Relaxed structures: Sc2Ge2Te5

A uniaxial stress strained Sc2Ge2Te5 along [11-20]. Positive strain is tensile. Indices refer to the conventional cell of the ordered crystal (P-3m1). The atoms and the rest of the lattice relaxed, so that the only stress is the imposed one.

Sc2Ge2Te5 (P-3m1), -1.2% uniaxial strain along [11-20], relaxed in rev-vdW-DF2 (VASP):
{"group": "C2/m", "cell": {"a": 7.24, "b": 4.119, "c": 17.111, "beta": 90.28}, "sites": [["Ge", "4i", 0.167, 0.5, 0.8985], ["Sc", "4i", 0.0003, 0, 0.317], ["Te", "2a", 0, 0, 0], ["Te", "4i", 0.1661, 0.5, 0.2058], ["Te", "4i", 0.1671, 0.5, 0.594]]}

Sc2Ge2Te5 (P-3m1), +1.2% uniaxial strain along [11-20], relaxed in rev-vdW-DF2 (VASP):
{"group": "C2/m", "cell": {"a": 7.204, "b": 4.22, "c": 17.002, "beta": 90.27}, "sites": [["Ge", "4i", 0.1664, 0.5, 0.1012], ["Sc", "4i", 0.0003, 0, 0.3167], ["Te", "2a", 0, 0, 0], ["Te", "4i", 0.1662, 0.5, 0.405], ["Te", "4i", 0.1673, 0.5, 0.7944]]}

Sc2Ge2Te5 (P-3m1), +2.4% uniaxial strain along [11-20], relaxed in rev-vdW-DF2 (VASP) (doubtful):
{"group": "C2/m", "cell": {"a": 7.186, "b": 4.27, "c": 16.942, "beta": 90.52}, "sites": [["Ge", "4i", 0.166, 0.5, 0.1011], ["Sc", "4i", 0.0007, 0, 0.3168], ["Te", "2a", 0, 0, 0], ["Te", "4i", 0.1657, 0.5, 0.4047], ["Te", "4i", 0.168, 0.5, 0.7944]]}

Sc2Ge2Te5 (P-3m1), +2.4% uniaxial strain along [11-20], other dimensions held, relaxed in rev-vdW-DF2 (VASP):
{"group": "C2/m", "cell": {"a": 7.222, "b": 4.27, "c": 17.059, "beta": 90.0}, "sites": [["Ge", "4i", 0.1649, 0.5, 0.8993], ["Sc", "4i", 0.0029, 0, 0.3155], ["Te", "2a", 0, 0, 0], ["Te", "4i", 0.161, 0.5, 0.5973], ["Te", "4i", 0.1704, 0.5, 0.2047]]}
